Relaxed structures: GeSi5N8

Biaxial strain was applied to GeSi5N8 in the (100) plane. Positive strain is tensile. The atoms and the rest of the lattice relaxed, so that the only stress is the imposed one.

GeSi5N8 (I-4), +1.5% biaxial strain in the (100) plane, relaxed in r2SCAN:
{"group": "C2", "cell": {"a": 9.175, "b": 6.63, "c": 6.391, "beta": 134.12}, "sites": [["Ge", "2a", 0, 0.9978, 0], ["N", "4c", 0.0334, 0.594, 0.313], ["N", "4c", 0.0345, 0.1641, 0.262], ["N", "4c", 0.2177, 0.905, 0.7503], ["N", "4c", 0.2261, 0.8374, 0.1924], ["Si", "2b", 0, 0.7512, 0.5], ["Si", "4c", 0.1198, 0.3766, 0.8698], ["Si", "4c", 0.2493, 0.1234, 0.6281]]}

GeSi5N8 (I-4), +1.5% biaxial strain in the (100) plane, relaxed in PBEsol:
{"group": "C2", "cell": {"a": 9.184, "b": 6.645, "c": 6.395, "beta": 134.09}, "sites": [["Ge", "2a", 0, 0.9976, 0], ["N", "4c", 0.0329, 0.5945, 0.312], ["N", "4c", 0.034, 0.1636, 0.262], ["N", "4c", 0.2181, 0.9045, 0.7502], ["N", "4c", 0.2266, 0.8379, 0.1934], ["Si", "2b", 0, 0.7514, 0.5], ["Si", "4c", 0.1195, 0.3768, 0.8696], ["Si", "4c", 0.2494, 0.1233, 0.6284]]}

GeSi5N8 (I-4), +3% biaxial strain in the (100) plane, relaxed in r2SCAN:
{"group": "C2", "cell": {"a": 9.179, "b": 6.727, "c": 6.299, "beta": 133.27}, "sites": [["Ge", "2a", 0, 0.996, 0], ["N", "4c", 0.0335, 0.5926, 0.3123], ["N", "4c", 0.0346, 0.1655, 0.2624], ["N", "4c", 0.216, 0.9055, 0.7478], ["N", "4c", 0.2249, 0.8372, 0.1919], ["Si", "2b", 0, 0.7522, 0.5], ["Si", "4c", 0.1188, 0.3765, 0.8691], ["Si", "4c", 0.249, 0.1235, 0.6277]]}

GeSi5N8 (I-4), +3% biaxial strain in the (100) plane, relaxed in PBEsol:
{"group": "C2", "cell": {"a": 9.184, "b": 6.743, "c": 6.295, "beta": 133.21}, "sites": [["Ge", "2a", 0, 0.9956, 0], ["N", "4c", 0.033, 0.593, 0.3112], ["N", "4c", 0.0341, 0.1652, 0.2625], ["N", "4c", 0.2163, 0.905, 0.7476], ["N", "4c", 0.2254, 0.8377, 0.193], ["Si", "2b", 0, 0.7524, 0.5], ["Si", "4c", 0.1184, 0.3766, 0.8688], ["Si", "4c", 0.249, 0.1234, 0.6279]]}

GeSi5N8 (I-4), +4.5% biaxial strain in the (100) plane, relaxed in r2SCAN:
{"group": "C2", "cell": {"a": 9.19, "b": 6.825, "c": 6.212, "beta": 132.45}, "sites": [["Ge", "2a", 0, 0.9945, 0], ["N", "4c", 0.0336, 0.5914, 0.3115], ["N", "4c", 0.0346, 0.1668, 0.2629], ["N", "4c", 0.2146, 0.906, 0.7455], ["N", "4c", 0.2239, 0.8371, 0.1918], ["Si", "2b", 0, 0.7529, 0.5], ["Si", "4c", 0.1181, 0.3764, 0.8686], ["Si", "4c", 0.2487, 0.1237, 0.6273]]}

GeSi5N8 (I-4), +4.5% biaxial strain in the (100) plane, relaxed in PBEsol:
{"group": "C2", "cell": {"a": 9.19, "b": 6.841, "c": 6.202, "beta": 132.35}, "sites": [["Ge", "2a", 0, 0.994, 0], ["N", "4c", 0.0331, 0.5917, 0.3103], ["N", "4c", 0.034, 0.1665, 0.263], ["N", "4c", 0.2147, 0.9054, 0.7451], ["N", "4c", 0.2243, 0.8377, 0.1929], ["Si", "2b", 0, 0.7533, 0.5], ["Si", "4c", 0.1175, 0.3765, 0.8682], ["Si", "4c", 0.2487, 0.1236, 0.6275]]}

GeSi5N8 (I-4), +4.5% biaxial strain in the (100) plane, other dimensions held, relaxed in r2SCAN:
{"group": "C2", "cell": {"a": 9.386, "b": 6.825, "c": 6.489, "beta": 133.74}, "sites": [["Ge", "2a", 0, 0.0028, 0], ["N", "4c", 0.0356, 0.4084, 0.7542], ["N", "4c", 0.0366, 0.8333, 0.8108], ["N", "4c", 0.2154, 0.0925, 0.6811], ["N", "4c", 0.2239, 0.1651, 0.2596], ["Si", "2b", 0, 0.2485, 0.5], ["Si", "4c", 0.1197, 0.6237, 0.3698], ["Si", "4c", 0.249, 0.8763, 0.8704]]}

GeSi5N8 (I-4), +4.5% biaxial strain in the (100) plane, other dimensions held, relaxed in PBEsol:
{"group": "C2", "cell": {"a": 9.4, "b": 6.841, "c": 6.499, "beta": 133.74}, "sites": [["Ge", "2a", 0, 0.003, 0], ["N", "4c", 0.0355, 0.4083, 0.7542], ["N", "4c", 0.0365, 0.8334, 0.8106], ["N", "4c", 0.2154, 0.0927, 0.6812], ["N", "4c", 0.2241, 0.165, 0.2596], ["Si", "2b", 0, 0.2483, 0.5], ["Si", "4c", 0.1194, 0.6236, 0.3694], ["Si", "4c", 0.2491, 0.8764, 0.8703]]}
